Relaxed structures: PdAsO4

Films of PdAsO4 with (110) faces were cut to different thicknesses. Each has the bulk's composition, and bare surfaces. Indices refer to the conventional cell of the ordered crystal (I41md). The in-plane lattice was held at the bulk's, and all atoms relaxed.

PdAsO4 (I41md), relaxed in r2SCAN+D3(BJ)-ATM:
{"group": "I4_1md", "cell": {"a": 6.483, "c": 5.964}, "sites": [["As", "4a", 0, 0, 0.5098], ["O", "8b", 0, 0.3118, 0.5278], ["O", "8b", 0, 0.3134, 0.9838], ["Pd", "4a", 0, 0, 0.9985]]}

The (110) surface of PdAsO4 (I41md), 4.6 Å film, relaxed in r2SCAN:
12
Lattice="5.483 0.0006 0 -2.2383 5.0053 0 0 0 17.037" pbc="T T F"
O 2.402 2.071 6.455
O -1.75 4.423 6.494
Pd 0.809 1.262 7.355
As 2.626 3.504 7.43
O 0.906 3.187 7.965
O 4.637 0.413 8.216
O 3.518 2.916 8.821
O 2.026 0.684 9.073
As 3.746 1.001 9.607
Pd -0.31 3.764 9.682
O -0.631 1.921 10.543
O 1.283 4.574 10.582

The (110) surface of PdAsO4 (I41md), 4.6 Å film, relaxed in PBEsol:
12
Lattice="5.4829 0.0015 0 -2.2375 5.0056 0 0 0 17.037" pbc="T T F"
O 2.41 2.066 6.47
O -1.706 4.427 6.51
Pd 0.818 1.252 7.366
As 2.623 3.52 7.436
O 0.872 3.17 7.953
O 4.616 0.429 8.167
O 3.497 2.932 8.87
O 1.991 0.667 9.084
As 3.742 1.017 9.601
Pd -0.3 3.755 9.671
O -0.587 1.924 10.527
O 1.291 4.569 10.567

The (110) surface of PdAsO4 (I41md), 4.6 Å film, relaxed in r2SCAN+D3(BJ)-ATM:
12
Lattice="5.4687 0.0087 0 -2.2251 4.9956 0 0 0 17.037" pbc="T T F"
O 2.408 2.068 6.462
O -1.727 4.409 6.502
Pd 0.809 1.261 7.354
As 2.623 3.505 7.433
O 0.9 3.19 7.954
O 4.616 0.423 8.204
O 3.503 2.921 8.833
O 2.013 0.692 9.083
As 3.736 1.007 9.604
Pd -0.304 3.759 9.683
O -0.615 1.911 10.535
O 1.295 4.565 10.575

The (110) surface of PdAsO4 (I41md), 6.9 Å film, relaxed in r2SCAN:
18
Lattice="5.483 0.0006 0 -2.2383 5.0053 0 0 0 19.338" pbc="T T F"
O 2.214 2.25 6.48
O -1.837 4.487 6.576
Pd 0.626 1.343 7.351
As 2.482 3.624 7.503
O 0.765 3.228 8.071
O 4.523 0.472 8.266
O 1.981 0.595 8.875
O 3.479 2.899 8.872
As 3.5 1.171 9.669
Pd -0.277 3.803 9.669
O -0.397 1.857 10.466
O 1.357 4.554 10.463
O 2.445 1.819 11.072
O -1.227 4.519 11.267
As 0.672 1.242 11.835
Pd 2.592 3.622 11.987
O 0.985 2.658 12.762
O 5.01 0.437 12.858

The (110) surface of PdAsO4 (I41md), 6.9 Å film, relaxed in PBEsol:
18
Lattice="5.4829 0.0015 0 -2.2375 5.0056 0 0 0 19.338" pbc="T T F"
O 2.204 2.25 6.479
O -1.815 4.503 6.566
Pd 0.639 1.34 7.362
As 2.476 3.646 7.496
O 0.723 3.225 8.05
O 4.514 0.485 8.225
O 1.957 0.593 8.883
O 3.473 2.914 8.889
As 3.499 1.169 9.669
Pd -0.285 3.789 9.669
O -0.381 1.857 10.449
O 1.365 4.532 10.455
O 2.46 1.816 11.113
O -1.211 4.479 11.288
As 0.694 1.245 11.842
Pd 2.586 3.634 11.976
O 0.991 2.684 12.772
O 5.014 0.428 12.859

The (110) surface of PdAsO4 (I41md), 6.9 Å film, relaxed in r2SCAN+D3(BJ)-ATM:
18
Lattice="5.4687 0.0087 0 -2.2251 4.9956 0 0 0 19.338" pbc="T T F"
O 2.219 2.246 6.485
O -1.821 4.475 6.58
Pd 0.625 1.343 7.35
As 2.481 3.623 7.505
O 0.762 3.23 8.064
O 4.506 0.481 8.261
O 1.969 0.602 8.882
O 3.469 2.903 8.879
As 3.493 1.175 9.669
Pd -0.27 3.798 9.669
O -0.388 1.85 10.459
O 1.367 4.545 10.456
O 2.446 1.816 11.077
O -1.21 4.508 11.274
As 0.672 1.242 11.833
Pd 2.592 3.621 11.988
O 0.982 2.659 12.758
O 4.991 0.449 12.853

The (110) surface of PdAsO4 (I41md), 9.2 Å film, relaxed in r2SCAN:
24
Lattice="5.483 0.0006 0 -2.2383 5.0053 0 0 0 21.639" pbc="T T F"
O 2.301 2.143 6.385
O -1.789 4.426 6.464
Pd 0.708 1.285 7.264
As 2.561 3.527 7.382
O 0.843 3.182 7.982
O 4.623 0.405 8.19
O 3.52 2.885 8.791
O 2.11 0.599 8.916
As 3.713 1.092 9.533
Pd -0.251 3.76 9.622
O -0.473 1.889 10.414
O 1.397 4.527 10.48
O 2.268 1.889 11.225
O -1.345 4.526 11.159
Pd 2.49 3.76 12.017
As 0.971 1.092 12.106
O 4.852 0.599 12.723
O 0.779 2.884 12.848
O 1.882 0.404 13.449
O 3.585 3.183 13.657
As -0.181 3.527 14.257
Pd 3.449 1.285 14.375
O 0.952 4.426 15.175
O -0.44 2.143 15.254

The (110) surface of PdAsO4 (I41md), 9.2 Å film, relaxed in PBEsol:
24
Lattice="5.4829 0.0015 0 -2.2375 5.0056 0 0 0 21.639" pbc="T T F"
O 2.288 2.182 6.442
O -1.749 4.46 6.519
Pd 0.721 1.296 7.331
As 2.558 3.583 7.441
O 0.795 3.179 8.01
O 4.596 0.439 8.192
O 2.073 0.557 8.911
O 3.525 2.897 8.867
As 3.664 1.099 9.609
Pd -0.242 3.728 9.647
O -0.403 1.845 10.445
O 1.441 4.461 10.44
O 2.338 1.845 11.194
O -1.3 4.46 11.199
As 0.923 1.098 12.03
Pd 2.5 3.729 11.992
O 4.815 0.558 12.728
O 0.784 2.896 12.772
O 1.855 0.438 13.447
O 3.537 3.18 13.629
As -0.184 3.583 14.198
Pd 3.462 1.297 14.308
O 0.992 4.461 15.12
O -0.453 2.181 15.197

The (110) surface of PdAsO4 (I41md), 9.2 Å film, relaxed in r2SCAN+D3(BJ)-ATM:
24
Lattice="5.4687 0.0087 0 -2.2251 4.9956 0 0 0 21.639" pbc="T T F"
O 2.304 2.146 6.404
O -1.77 4.415 6.485
Pd 0.707 1.286 7.278
As 2.558 3.532 7.4
O 0.84 3.183 7.991
O 4.605 0.415 8.2
O 3.51 2.887 8.813
O 2.098 0.6 8.924
As 3.696 1.1 9.551
Pd -0.242 3.752 9.628
O -0.455 1.877 10.421
O 1.407 4.517 10.477
O 2.28 1.882 11.218
O -1.328 4.512 11.162
Pd 2.492 3.756 12.011
As 0.961 1.096 12.088
O 4.832 0.604 12.715
O 0.776 2.883 12.826
O 1.87 0.411 13.439
O 3.574 3.187 13.648
As -0.176 3.528 14.239
Pd 3.441 1.29 14.361
O -0.431 2.142 15.235
O 0.965 4.42 15.154
